Relaxed structures from a DFT study of interstitial H in GaP (F-43m)

They can include metastable forms, forms that only their symmetry keeps from distorting, and reference structures, such as a clean host or a free molecule. Many lattices were held, and may come from another functional.

A supercell with the defect (32 Ga, 1 H and 32 P atoms, charge -1), relaxed in r2SCAN:
65
Lattice="0 10.9335 0 -10.9335 0 0 0 0 10.9335" pbc="T T T"
Ga -2.772 2.746 0.005
Ga -5.476 5.465 0.004
Ga -0.014 5.505 0.005
Ga -2.733 8.208 0.004
P -9.576 1.377 1.377
P -4.111 1.368 1.374
P -6.83 4.09 1.368
P -1.372 4.106 1.359
P -9.567 6.846 1.374
P -4.102 6.836 1.365
P -6.84 9.575 1.358
P -1.355 9.565 1.368
Ga -8.211 0.01 2.731
Ga -5.459 2.742 2.742
Ga -0.005 2.737 2.739
Ga -8.197 5.465 2.725
Ga -2.736 5.468 2.739
Ga -5.472 8.204 2.729
Ga -0.01 8.191 2.742
Ga -2.733 10.929 2.726
P -6.824 1.368 4.088
P -1.386 1.378 4.093
P -9.577 4.121 4.093
P -4.085 4.097 4.114
P -6.834 6.836 4.097
P -1.362 6.819 4.114
P -9.567 9.559 4.088
P -4.102 9.569 4.097
Ga -8.196 2.746 5.429
Ga -0.014 10.928 5.429
Ga -2.686 2.775 5.515
Ga -0.042 5.418 5.515
Ga -5.462 5.468 5.465
Ga -8.197 8.208 5.468
Ga -2.736 8.194 5.465
Ga -5.476 10.929 5.468
P -9.534 1.335 6.73
P -4.105 1.378 6.812
P -6.84 4.106 6.827
P -9.577 6.84 6.812
P -4.084 6.819 6.836
P -6.83 9.565 6.843
P -1.372 9.574 6.827
P -1.264 3.999 6.935
Ga -8.232 0.031 8.205
Ga -5.462 2.737 8.196
Ga -2.686 5.418 8.159
Ga -8.196 5.505 8.187
Ga -5.459 8.191 8.191
Ga -0.005 8.194 8.196
Ga -2.773 10.928 8.187
Ga -10.635 2.434 8.499
H -9.637 1.438 9.496
P -1.468 1.335 9.598
P -6.822 1.377 9.556
P -4.105 4.121 9.555
P -9.534 4.203 9.598
P -6.824 6.846 9.565
P -1.386 6.84 9.555
P -9.576 9.556 9.556
P -4.111 9.559 9.565
Ga -10.929 0.031 10.902
Ga -5.47 0.01 10.924
Ga -8.233 2.728 10.902
Ga -8.211 8.202 10.924

A supercell with the defect (108 Ga, 1 H and 108 P atoms, charge -1), relaxed in r2SCAN:
217
Lattice="0 16.4002 0 -16.4002 0 0 0 0 16.4002" pbc="T T T"
Ga -5.468 0 -0.001
Ga -8.202 2.735 -0.001
Ga -2.771 2.744 0.007
Ga -10.94 5.461 0.009
Ga -0.01 5.506 0.008
Ga -13.667 8.202 0
Ga -8.201 8.202 0
Ga -5.468 10.935 0
Ga -0.002 10.936 -0.001
Ga -2.727 13.674 0.008
P -15.04 1.374 1.382
P -9.567 1.369 1.369
P -4.114 1.365 1.381
P -12.302 4.088 1.366
P -6.834 4.103 1.366
P -1.368 4.103 1.361
P -15.032 6.848 1.382
P -9.566 6.835 1.366
P -4.102 6.836 1.365
P -12.299 9.57 1.367
P -6.834 9.568 1.368
P -1.369 9.567 1.366
P -15.036 12.301 1.369
P -9.569 12.303 1.367
P -4.101 12.3 1.366
P -12.307 15.041 1.359
P -6.836 15.033 1.367
P -1.354 15.037 1.363
Ga -13.675 0.008 2.734
Ga -8.203 0.002 2.732
Ga -10.933 2.744 2.733
Ga -5.475 2.733 2.74
Ga -0.002 2.736 2.737
Ga -13.658 5.462 2.727
Ga -8.2 5.468 2.733
Ga -2.732 5.465 2.728
Ga -10.934 8.2 2.733
Ga -5.466 8.2 2.733
Ga 0.001 8.209 2.74
Ga -13.669 10.936 2.732
Ga -8.202 10.936 2.732
Ga -2.734 10.934 2.733
Ga -10.941 13.674 2.726
Ga -5.466 13.668 2.733
Ga -0.01 13.668 2.732
Ga -2.727 16.392 2.726
P -12.298 1.369 4.1
P -6.839 1.366 4.104
P -1.373 1.368 4.1
P -15.034 4.106 4.101
P -9.562 4.102 4.105
P -4.102 4.102 4.1
P -12.3 6.835 4.101
P -6.833 6.834 4.101
P -1.369 6.835 4.1
P -15.033 9.572 4.104
P -9.567 9.568 4.1
P -4.1 9.566 4.101
P -12.3 12.303 4.097
P -6.834 12.301 4.1
P -1.368 12.296 4.104
P -15.036 15.032 4.099
P -9.569 15.034 4.097
P -4.101 15.034 4.1
Ga -10.935 0.002 5.464
Ga -5.468 0 5.465
Ga -0.002 0.001 5.464
Ga -13.668 2.735 5.464
Ga -8.196 2.736 5.471
Ga -2.735 2.735 5.467
Ga -10.934 5.468 5.467
Ga -5.465 5.468 5.469
Ga -0.001 5.469 5.467
Ga -13.667 8.201 5.466
Ga -8.2 8.2 5.467
Ga -2.734 8.198 5.469
Ga -10.935 10.935 5.465
Ga -5.467 10.934 5.466
Ga -0.003 10.93 5.47
Ga -13.669 13.668 5.464
Ga -8.202 13.668 5.465
Ga -2.734 13.667 5.466
P -15.034 1.367 6.832
P -9.563 1.366 6.828
P -4.105 1.368 6.831
P -12.301 4.102 6.833
P -6.828 4.101 6.839
P -1.368 4.102 6.834
P -15.036 6.838 6.831
P -9.566 6.834 6.834
P -4.098 6.832 6.837
P -12.299 9.568 6.832
P -6.833 9.566 6.834
P -1.367 9.561 6.839
P -15.033 12.296 6.828
P -9.567 12.3 6.832
P -4.1 12.299 6.834
P -12.299 15.033 6.83
P -6.834 15.032 6.832
P -1.369 15.034 6.833
Ga -13.667 0 8.198
Ga -8.201 0 8.198
Ga -2.737 0.007 8.198
Ga -10.927 2.733 8.192
Ga -5.457 2.738 8.21
Ga 0 2.733 8.203
Ga -13.674 5.469 8.199
Ga -8.198 5.467 8.202
Ga -2.732 5.465 8.211
Ga -10.934 8.199 8.201
Ga -5.466 8.199 8.201
Ga -0.005 8.19 8.21
Ga -13.667 10.934 8.199
Ga -8.2 10.933 8.2
Ga -2.734 10.931 8.202
Ga -10.934 13.667 8.2
Ga -5.466 13.667 8.2
Ga 0.001 13.66 8.192
P -12.285 1.365 9.553
P -6.836 1.368 9.562
P -1.382 1.376 9.561
P -15.043 4.114 9.563
P -9.568 4.102 9.565
P -4.086 4.093 9.581
P -12.302 6.835 9.565
P -6.83 6.832 9.568
P -1.36 6.819 9.581
P -15.036 9.569 9.562
P -9.566 9.566 9.566
P -4.098 9.563 9.568
P -12.3 12.299 9.565
P -6.833 12.299 9.566
P -1.369 12.301 9.565
P -15.032 15.018 9.552
P -9.566 15.034 9.565
P -4.102 15.035 9.564
Ga -5.468 0.007 10.93
Ga -13.659 2.742 10.897
Ga -8.2 2.734 10.932
Ga -10.939 5.465 10.935
Ga -5.456 5.465 10.935
Ga -13.674 8.201 10.931
Ga -8.198 8.198 10.933
Ga -2.732 8.189 10.935
Ga -10.934 10.933 10.933
Ga -5.465 10.931 10.932
Ga -0.001 10.933 10.932
Ga -13.658 13.673 10.939
Ga -8.2 13.667 10.932
Ga -2.732 13.672 10.935
Ga -10.94 16.391 10.939
Ga -0.01 16.392 10.894
Ga -2.684 2.773 10.983
Ga -0.041 5.416 10.984
P -15.002 1.332 12.197
P -9.567 1.367 12.294
P -4.105 1.375 12.285
P -12.307 4.101 12.299
P -6.833 4.101 12.299
P -15.043 6.837 12.286
P -9.568 6.835 12.298
P -4.086 6.819 12.307
P -12.301 9.567 12.298
P -6.828 9.561 12.3
P -1.368 9.566 12.299
P -15.034 12.299 12.294
P -9.562 12.295 12.298
P -4.102 12.301 12.298
P -12.302 15.034 12.312
P -6.834 15.034 12.298
P -1.368 15.039 12.297
P -1.267 3.998 12.402
Ga -2.684 5.417 13.627
Ga -13.703 0.036 13.677
Ga -8.202 0.001 13.665
Ga -10.93 2.735 13.665
Ga -5.463 2.733 13.667
Ga -13.659 5.503 13.658
Ga -8.2 5.468 13.666
Ga -10.927 8.208 13.668
Ga -5.457 8.19 13.662
Ga 0 8.197 13.667
Ga -13.668 10.936 13.665
Ga -8.196 10.929 13.664
Ga -2.735 10.933 13.665
Ga -10.933 13.667 13.657
Ga -5.475 13.66 13.667
Ga -0.002 13.663 13.664
Ga -2.771 16.393 13.656
Ga -16.105 2.439 13.961
H -15.099 1.44 14.96
P -12.285 1.373 15.027
P -6.835 1.368 15.032
P -9.567 4.106 15.033
P -4.105 4.115 15.025
P -12.285 6.847 15.035
P -6.836 6.839 15.032
P -1.382 6.839 15.025
P -15.034 9.569 15.033
P -9.563 9.572 15.034
P -4.105 9.569 15.032
P -12.298 12.3 15.031
P -6.839 12.296 15.034
P -1.373 12.3 15.032
P -15.04 15.018 15.026
P -9.567 15.031 15.031
P -4.114 15.019 15.035
P -1.469 1.335 15.065
P -15.002 4.203 15.068
Ga -16.389 0.037 16.363
Ga -10.932 0.008 16.392
Ga -13.703 2.723 16.364
Ga -5.468 5.47 16.393
Ga -2.737 8.202 16.393
Ga -10.935 10.936 16.398
Ga -13.674 13.666 16.392
Ga -8.203 13.668 16.398

A supercell with the defect (32 Ga, 1 H and 32 P atoms, charge -1), relaxed in HSE06 with r2SCAN's correction to the forces for the k-mesh:
65
Lattice="0 10.9251 0 -10.9251 0 0 0 0 10.9251" pbc="T T T"
Ga -2.769 2.745 0.004
Ga -5.472 5.46 0.004
Ga -0.015 5.5 0.005
Ga -2.73 8.202 0.004
P -9.568 1.375 1.376
P -4.108 1.367 1.373
P -6.827 4.086 1.366
P -1.371 4.103 1.359
P -9.56 6.84 1.373
P -4.099 6.831 1.363
P -6.835 9.568 1.357
P -1.354 9.559 1.366
Ga -8.204 0.01 2.729
Ga -5.455 2.741 2.739
Ga -0.004 2.735 2.738
Ga -8.191 5.461 2.723
Ga -2.734 5.465 2.736
Ga -5.468 8.198 2.726
Ga -0.01 8.186 2.739
Ga -2.73 10.921 2.723
P -6.82 1.367 4.085
P -1.386 1.377 4.091
P -9.57 4.118 4.09
P -4.082 4.094 4.11
P -6.829 6.831 4.093
P -1.362 6.815 4.11
P -9.56 9.552 4.085
P -4.099 9.562 4.093
Ga -8.19 2.745 5.425
Ga -0.015 10.92 5.425
Ga -2.684 2.774 5.51
Ga -0.044 5.415 5.51
Ga -5.458 5.465 5.46
Ga -8.191 8.202 5.464
Ga -2.734 8.188 5.46
Ga -5.472 10.921 5.464
P -9.527 1.334 6.728
P -4.102 1.377 6.807
P -6.834 4.103 6.822
P -9.57 6.834 6.806
P -4.082 6.814 6.831
P -6.827 9.559 6.839
P -1.371 9.566 6.822
P -1.263 3.995 6.93
Ga -8.227 0.032 8.201
Ga -5.457 2.735 8.19
Ga -2.684 5.414 8.15
Ga -8.19 5.5 8.18
Ga -5.455 8.186 8.184
Ga -0.004 8.187 8.19
Ga -2.769 10.92 8.18
Ga -10.626 2.431 8.494
H -9.62 1.426 9.498
P -6.816 1.375 9.549
P -4.102 4.118 9.547
P -1.386 6.834 9.548
P -9.568 9.549 9.549
P -1.465 1.334 9.591
P -9.527 4.197 9.59
P -6.82 6.84 9.558
P -4.108 9.552 9.558
Ga -10.918 0.032 10.893
Ga -5.465 0.01 10.915
Ga -8.227 2.723 10.892
Ga -8.204 8.196 10.915

A supercell with the defect (32 Ga, 1 H and 32 P atoms, charge -1), relaxed in PBEsol with r2SCAN's correction to the forces for the k-mesh:
65
Lattice="0 10.9486 0 -10.9486 0 0 0 0 10.9486" pbc="T T T"
Ga -2.779 2.752 0.006
Ga -5.485 5.471 0.008
Ga -0.016 5.515 0.006
Ga -2.735 8.221 0.008
P -9.589 1.379 1.381
P -4.116 1.369 1.378
P -6.845 4.088 1.365
P -1.373 4.111 1.362
P -4.107 6.846 1.367
P -9.579 6.854 1.378
P -6.849 9.588 1.361
P -1.35 9.584 1.365
Ga -8.222 0.009 2.737
Ga -5.467 2.747 2.746
Ga -0.005 2.741 2.745
Ga -8.205 5.471 2.728
Ga -2.74 5.476 2.743
Ga -5.479 8.215 2.733
Ga -0.011 8.202 2.746
Ga -2.735 10.941 2.728
P -6.833 1.369 4.094
P -1.391 1.38 4.099
P -9.59 4.129 4.099
P -4.088 4.102 4.122
P -6.843 6.846 4.103
P -1.363 6.827 4.122
P -9.579 9.571 4.094
P -4.107 9.582 4.103
Ga -8.207 2.752 5.434
Ga -0.016 10.942 5.434
Ga -2.688 2.778 5.525
Ga -0.043 5.424 5.525
Ga -5.469 5.476 5.473
Ga -8.205 8.221 5.478
Ga -2.74 8.205 5.473
Ga -5.485 10.941 5.478
P -9.552 1.342 6.74
P -4.111 1.38 6.819
P -6.849 4.111 6.837
P -9.59 6.85 6.819
P -4.088 6.827 6.847
P -1.373 9.587 6.837
P -6.845 9.584 6.861
P -1.254 3.992 6.956
Ga -8.254 0.041 8.226
Ga -5.467 2.741 8.208
Ga -2.688 5.424 8.17
Ga -8.207 5.515 8.197
Ga -5.467 8.202 8.202
Ga -0.005 8.203 8.208
Ga -2.779 10.942 8.197
Ga -10.673 2.461 8.488
H -9.639 1.428 9.521
P -1.47 1.342 9.607
P -6.829 1.379 9.57
P -4.111 4.129 9.568
P -9.552 4.209 9.607
P -1.391 6.85 9.568
P -6.833 6.854 9.58
P -9.589 9.568 9.57
P -4.116 9.571 9.58
Ga -10.936 0.041 10.908
Ga -5.476 0.009 10.94
Ga -8.254 2.723 10.908
Ga -8.222 8.212 10.94
